Crystal record: LaAgNi (P-6m2)

LaAgNi was derived from LaAgCu (P-6m2; itself made from LaCu2 by substitution) by replacing Cu by Ni.

We optimised the atoms and lattice with plane-wave PBE in VASP, keeping the symmetry. For comparison we relaxed it with the machine-learned potential PET-OMat-S.

Computing times, on virtual CPUs of a shared server
Method | k-points | One run
PBE (VASP) | 9×9×9 | 2.6 min on 1 CPU
r2SCAN (VASP) | 9×9×9 | 9.7 min on 2 CPUs
PET-OMat-S | n/a | under 1 s on 1 CPU
One run is the wall time to compute the 3-atom cell from scratch, at fixed geometry with those k-points, plus any analysis of its bands, orbitals and charges, which differs between methods.

A machine-learned potential finds that this structure, once disturbed, distorts and gains at least 14 meV per atom. The density of states is a broadened average over interpolated bands, and can be 20% or more from the value at the Fermi level itself. The properties listed below are for a state with no moment on Ni. The Fermi velocity is from interpolated bands, which at times puts it 10 to 20% too low.

{"space_group": "P-6m2 (No. 187)", "abc_angstrom": [4.477, 4.477, 3.89], "angles": [90, 90, 120], "sites": [["Ni", "1b", 0, 0, 0.5], ["Ag", "1d", 0.3333, 0.6667, 0.5], ["La", "1e", 0.6667, 0.3333, 0]]}

At 0 K, local-orbital vdW-DF in the program SIESTA finds it unstable against strain.

Formation energy (eV/atom): PBE gives −0.229, PET-OMat-S gives −0.223
Volume per atom (Å³): PBE gives 22.51, PET-OMat-S gives 22.44
Density of states at E_F (states/eV per atom): PBE gives 0.70
Highest phonon at Γ (cm⁻¹): PET-OMat-S gives 184
Mean Fermi velocity (10⁵ m/s): PBE gives 3.5

It has no band gap in PBE.